Relaxed structures: SrSi2

Films of SrSi2 with (100) faces were cut to different thicknesses. Each has the bulk's composition, and bare surfaces. The in-plane lattice was held at the bulk's, and all atoms relaxed.

SrSi2 (I41/amd), relaxed in optB88-vdW (CP2K):
{"group": "I4_1/amd", "origin": 2, "cell": {"a": 4.46, "c": 13.827}, "sites": [["Si", "8e", 0, 0.25, 0.291], ["Sr", "4a", 0, 0.25, 0.875]]}

The (100) surface of SrSi2 (I41/amd), 4.4 Å film, relaxed in PBEsol (GPAW):
12
Lattice="13.749 0 0 0 4.3976 0 0 0 15.1948" pbc="T T F"
Sr 10.01 0 6.214
Sr 0.302 2.199 6.214
Si 2.38 0 6.604
Si 7.931 2.199 6.604
Si 4.622 0 7.173
Si 5.69 2.199 7.173
Si 12.565 0 8.022
Si 11.496 2.199 8.022
Si 1.057 0 8.59
Si 9.255 2.199 8.59
Sr 7.176 0 8.981
Sr 3.136 2.199 8.981

The (100) surface of SrSi2 (I41/amd), 4.4 Å film, relaxed in optB88-vdW (CP2K):
12
Lattice="13.8265 0 0 0 4.4606 0 0 0 15.1948" pbc="T T F"
Sr 10.079 0 6.213
Sr 0.291 2.23 6.213
Si 2.377 0 6.581
Si 7.992 2.23 6.581
Si 4.639 0 7.097
Si 5.731 2.23 7.097
Si 12.644 0 8.098
Si 11.553 2.23 8.098
Si 1.079 0 8.613
Si 9.291 2.23 8.613
Sr 7.204 0 8.982
Sr 3.166 2.23 8.982

The (100) surface of SrSi2 (I41/amd), 6.6 Å film, relaxed in PBEsol (GPAW):
18
Lattice="13.749 0 0 0 4.3976 0 0 0 17.3895" pbc="T T F"
Si 2.249 0 6.502
Si 4.586 0 6.499
Si 5.726 2.199 6.499
Si 8.063 2.199 6.502
Sr 10.202 0 6.558
Sr 0.11 2.199 6.558
Si 1.233 0 8.695
Sr 6.879 0 8.695
Si 12.619 0 8.695
Sr 3.433 2.199 8.695
Si 9.078 2.199 8.695
Si 11.442 2.199 8.695
Sr 10.202 0 10.832
Sr 0.11 2.199 10.832
Si 2.249 0 10.887
Si 4.586 0 10.891
Si 5.726 2.199 10.891
Si 8.063 2.199 10.887

The (100) surface of SrSi2 (I41/amd), 6.6 Å film, relaxed in optB88-vdW (CP2K):
18
Lattice="13.8265 0 0 0 4.4606 0 0 0 17.3895" pbc="T T F"
Si 2.258 0 6.481
Si 4.608 0 6.467
Sr 10.261 0 6.502
Sr 0.109 2.23 6.502
Si 5.762 2.23 6.467
Si 8.111 2.23 6.481
Si 1.23 0 8.695
Sr 6.924 0 8.695
Si 12.688 0 8.695
Sr 3.446 2.23 8.695
Si 9.14 2.23 8.695
Si 11.508 2.23 8.695
Si 2.258 0 10.908
Si 4.608 0 10.922
Sr 10.261 0 10.888
Sr 0.109 2.23 10.888
Si 5.762 2.23 10.922
Si 8.111 2.23 10.908

The (100) surface of SrSi2 (I41/amd), 8.8 Å film, relaxed in PBEsol (GPAW):
24
Lattice="13.749 0 0 0 4.3976 0 0 0 19.5843" pbc="T T F"
Sr 10.142 0 6.542
Sr 0.17 2.199 6.542
Si 2.292 0 6.571
Si 4.616 0 6.603
Si 5.696 2.199 6.603
Si 8.02 2.199 6.571
Si 12.586 0 8.535
Si 11.475 2.199 8.535
Si 1.17 0 8.699
Si 9.141 2.199 8.699
Sr 6.859 0 8.794
Sr 3.452 2.199 8.794
Sr 10.327 0 10.791
Sr 13.734 2.199 10.791
Si 2.267 0 10.886
Si 8.045 2.199 10.886
Si 4.6 0 11.049
Si 5.712 2.199 11.049
Si 1.146 0 13.013
Sr 7.044 0 13.042
Si 12.57 0 12.981
Sr 3.267 2.199 13.042
Si 9.166 2.199 13.013
Si 11.49 2.199 12.981

The (100) surface of SrSi2 (I41/amd), 8.8 Å film, relaxed in optB88-vdW (CP2K):
24
Lattice="13.8265 0 0 0 4.4606 0 0 0 19.5843" pbc="T T F"
Si 2.299 0 6.537
Sr 10.201 0 6.488
Sr 0.169 2.23 6.488
Si 8.071 2.23 6.537
Si 4.631 0 6.558
Si 5.739 2.23 6.558
Si 12.659 0 8.542
Si 11.537 2.23 8.542
Si 1.166 0 8.691
Si 9.204 2.23 8.691
Sr 6.9 0 8.781
Sr 3.47 2.23 8.781
Sr 10.383 0 10.803
Sr 13.814 2.23 10.803
Si 2.29 0 10.893
Si 8.079 2.23 10.893
Si 4.624 0 11.042
Si 5.746 2.23 11.042
Si 1.158 0 13.047
Si 12.653 0 13.027
Si 9.212 2.23 13.047
Si 11.544 2.23 13.027
Sr 7.082 0 13.096
Sr 3.287 2.23 13.096
